Relaxed structures: Cd2HgZnSe4

Biaxial strain was applied to Cd2HgZnSe4 in the (001) plane. Positive strain is tensile. Indices refer to the conventional cell of the ordered crystal (Cm). The atoms and the rest of the lattice relaxed, so that the only stress is the imposed one.

Cd2HgZnSe4 (Cm), relaxed in PBE:
{"group": "Cm", "cell": {"a": 14.29, "b": 4.3, "c": 7.474, "beta": 99.8}, "sites": [["Cd", "2a", 0.0029, 0.5, 0.5075], ["Cd", "2a", 0.4959, 0.5, 0.9933], ["Hg", "2a", 0.2506, 0.5, 0.2474], ["Se", "2a", 0.0585, 0.5, 0.186], ["Se", "2a", 0.0739, 0, 0.6931], ["Se", "2a", 0.3055, 0.5, 0.9164], ["Se", "2a", 0.3126, 0, 0.4567], ["Zn", "2a", 0.2502, 0, 0.7496]]}

Cd2HgZnSe4 (Cm), -2% biaxial strain in the (001) plane, relaxed in PBE:
8
Lattice="-2.1081 7.001 -0.0612 2.1083 7 -0.0616 -0.0003 -1.1827 -7.5208" pbc="T T T"
Se 0 5.233 -6.167
Hg -0.001 2.587 -5.698
Se 0 8.996 -4.168
Cd 0 6.369 -3.774
Se 0 12.613 -2.419
Zn 0 10.191 -1.975
Se 0 2.634 -0.647
Cd 0 0.036 -0.055

Cd2HgZnSe4 (Cm), -1% biaxial strain in the (001) plane, relaxed in PBE:
8
Lattice="-2.1296 7.0725 -0.0313 2.1298 7.0714 -0.0317 -0.0003 -1.2272 -7.4418" pbc="T T T"
Se 0 5.253 -6.081
Hg 0 2.597 -5.62
Se 0 9.063 -4.086
Cd 0 6.423 -3.701
Se 0 12.727 -2.341
Zn 0 10.293 -1.91
Se 0 2.654 -0.632
Cd 0 0.043 -0.052

Cd2HgZnSe4 (Cm), +1% biaxial strain in the (001) plane, relaxed in PBE:
8
Lattice="-2.1727 7.2153 0.0346 2.1728 7.2143 0.0343 -0.0003 -1.3206 -7.286" pbc="T T T"
Se 0 5.291 -5.905
Hg 0 2.611 -5.463
Se 0 9.196 -3.913
Cd 0 6.526 -3.549
Se 0 12.954 -2.174
Zn 0 10.494 -1.773
Se 0 2.693 -0.599
Cd 0 0.056 -0.046

Cd2HgZnSe4 (Cm), +2% biaxial strain in the (001) plane, relaxed in PBE:
8
Lattice="-2.1942 7.2868 0.0703 2.1943 7.2857 0.0699 -0.0003 -1.369 -7.209" pbc="T T T"
Se 0 5.309 -5.816
Hg 0 2.616 -5.384
Se 0 9.262 -3.822
Cd 0 6.576 -3.472
Se 0 13.067 -2.085
Zn 0 10.593 -1.701
Se 0 2.712 -0.581
Cd 0 0.062 -0.043

Cd2HgZnSe4 (Cm), +2% biaxial strain in the (001) plane, other dimensions held, relaxed in PBE:
8
Lattice="-2.1942 7.2868 -0.0007 2.1943 7.2857 -0.0012 -0.0001 -1.2972 -7.3641" pbc="T T T"
Se 0 5.372 -6.002
Hg 0 2.668 -5.535
Se 0 9.304 -4.008
Cd 0 6.606 -3.621
Se 0 13.095 -2.266
Zn 0 10.61 -1.85
Se 0 2.719 -0.619
Cd 0 0.057 -0.04
